Tetragonal SmOsGe3 from first principles

SmOsGe3 was derived from LaOsGe3 (I4mm) by replacing La by Sm.

How was it computed?
Our DFT code relaxed the cell in PBEsol, with our DFT code's soft PAW datasets, plane waves to 420 eV, Gaussian smearing of 0.1 eV. That geometry also served for the hybrid HSE06 (our DFT code).

Computing times, on virtual CPUs of a shared AMD EPYC server
Method | k-points | One run
PBEsol (our DFT code) | 9×9×9 | 2.2 min on 2 CPUs
r2SCAN (VASP) | 9×9×9 | not given
HSE06 (our DFT code) | 7×7×7 | 10 min on 8 CPUs
One run is the wall time to compute the 5-atom cell from scratch, at fixed geometry with those k-points, plus any analysis of its bands, orbitals and charges, which differs between methods.

PBEsol: Without U the 4f levels lie too near the Fermi level. HSE06: An open 4f shell can settle in one of several states, which need not be the lowest. HSE06 tends to make a metal's bands too wide and its moments too large, so a GGA is often nearer to measurement. The density of states is a broadened average over interpolated bands, and can be 20% or more from the value at the Fermi level itself. Bulk SmOsGe3 was computed with parallel spins. At its relaxed geometry under PBEsol, the lower of two antiparallel starts ends within 15 meV per magnetic atom, so the true order is left open.

Where are the atoms?
The crystal is tetragonal (I4mm). Its primitive cell in POSCAR format:
SmOsGe3
1.0
-4.3791 0 0
0 4.3791 0
2.1896 -2.1896 -5.0352
Ge Sm Os
3 1 1
Direct
0.4252 0.4252 0.8504
0.7624 0.2624 0.5248
0.2624 0.7624 0.5248
0.0015 0.0015 0.003
0.6587 0.6587 0.3174

What does the calculation predict?
Property | PBEsol | HSE06
Formation energy (eV/atom) | −0.442 | n/a
Spin moment per atom (μB) | 1.12 | 1.13
Volume per atom (Å³) | 19.31 | n/a
Density of states at E_F (states/eV per atom) | 2.25 | 0.37

It has no band gap in PBEsol, and the states at the Fermi level are mainly Sm f. It has none in HSE06 either.

What is known of its stability?
At 0 K, the machine-learned potential PET-OMat-S finds no imaginary vibration in a supercell of 40 atoms.